Computed properties of TiW2Ir (P42/mmc)

This crystal was modelled from TiV2Ir (P42/mmc) by replacing V by W.

Structure relaxed by r2SCAN in our DFT code. Also run on that structure: the hybrid HSE06 (our DFT code). Relaxed separately: PBEsol (our DFT code) and the machine-learned potential PET-OMat-S.

Computing times, on virtual CPUs of a shared AMD EPYC server
Method | k-points | One run
r2SCAN (our DFT code) | 8×8×8 | 47 s on 1 CPU
PBEsol (our DFT code) | 8×8×8 | 43 s on 1 CPU
LAK (VASP) | 8×8×8 | not given
TASK (VASP) | 8×8×8 | not given
HSE06 (our DFT code) | 7×7×7 | 32 s on 8 CPUs
PET-OMat-S | n/a | under 1 s on 1 CPU
One run is the wall time to compute the 8-atom cell from scratch, at fixed geometry with those k-points, plus any analysis of its bands, orbitals and charges, which differs between methods.

HSE06 tends to make a metal's bands too wide and its moments too large, so a GGA is often nearer to measurement. The density of states is a broadened average over interpolated bands, and can be 20% or more from the value at the Fermi level itself.

The crystal is tetragonal (P42/mmc). Its primitive cell in extended XYZ format, in Å:
8
Lattice="5.0223 0 0 0 5.0223 0 0 0 4.9045" pbc="T T T"
Ti 0 0 1.226
Ti 0 0 3.678
W 1.248 2.511 2.452
W 3.775 2.511 2.452
W 2.511 1.248 0
W 2.511 3.775 0
Ir 0 2.511 0
Ir 2.511 0 2.452

At 0 K, PBEsol in the program GPAW finds no imaginary vibration at the zone centre.

Formation energy (eV/atom): r2SCAN gives −0.307, PBEsol gives −0.303, PET-OMat-S gives −0.283
Volume per atom (Å³): r2SCAN gives 15.46, PBEsol gives 15.24, PET-OMat-S gives 15.71
Bulk modulus (GPa): PBEsol gives 289, PET-OMat-S gives 260
Density of states at E_F (states/eV per atom): r2SCAN gives 0.87, HSE06 gives 0.66, PBEsol gives 0.92
Shear modulus (GPa): PBEsol gives 131, PET-OMat-S gives 116
Debye temperature from elasticity (K): PBEsol gives 377, PET-OMat-S gives 358
Highest phonon at Γ (cm⁻¹): PBEsol gives 391, PET-OMat-S gives 370

It has no band gap in r2SCAN, and the states at the Fermi level are mainly W d, Ti d and Ir d. It has none in HSE06 either.